Relaxed structures: Ta2PdS6

A uniaxial stress strained Ta2PdS6 along [010]. Positive strain is tensile. The atoms and the rest of the lattice relaxed, so that the only stress is the imposed one.

Ta2PdS6 (C2/m), -1.5% uniaxial strain along [010], relaxed in PBE+D3(BJ) (VASP):
{"group": "C2/m", "cell": {"a": 11.633, "b": 3.197, "c": 9.863, "beta": 114.87}, "sites": [["Pd", "2a", 0, 0, 0], ["S", "4i", 0.0078, 0, 0.2414], ["S", "4i", 0.1563, 0.5, 0.5404], ["S", "4i", 0.2209, 0, 0.1247], ["Ta", "4i", 0.1839, 0.5, 0.2921]]}

Ta2PdS6 (C2/m), +1.5% uniaxial strain along [010], relaxed in PBE+D3(BJ) (VASP):
{"group": "C2/m", "cell": {"a": 11.543, "b": 3.294, "c": 9.818, "beta": 114.77}, "sites": [["Pd", "2a", 0, 0, 0], ["S", "4i", 0.0092, 0, 0.2429], ["S", "4i", 0.1576, 0.5, 0.5413], ["S", "4i", 0.2219, 0, 0.1257], ["Ta", "4i", 0.1847, 0.5, 0.2923]]}

Ta2PdS6 (C2/m), +3% uniaxial strain along [010], relaxed in PBE+D3(BJ) (VASP):
{"group": "C2/m", "cell": {"a": 11.493, "b": 3.343, "c": 9.794, "beta": 114.68}, "sites": [["Pd", "2a", 0, 0, 0], ["S", "4i", 0.0099, 0, 0.2437], ["S", "4i", 0.1581, 0.5, 0.5417], ["S", "4i", 0.2225, 0, 0.1262], ["Ta", "4i", 0.1852, 0.5, 0.2924]]}

Ta2PdS6 (C2/m), +3% uniaxial strain along [010], other dimensions held, relaxed in PBE+D3(BJ) (VASP):
{"group": "C2/m", "cell": {"a": 11.591, "b": 3.343, "c": 9.841, "beta": 114.84}, "sites": [["Pd", "2a", 0, 0, 0], ["S", "4i", 0.0106, 0, 0.2433], ["S", "4i", 0.1592, 0.5, 0.5418], ["S", "4i", 0.2212, 0, 0.1266], ["Ta", "4i", 0.1848, 0.5, 0.2925]]}
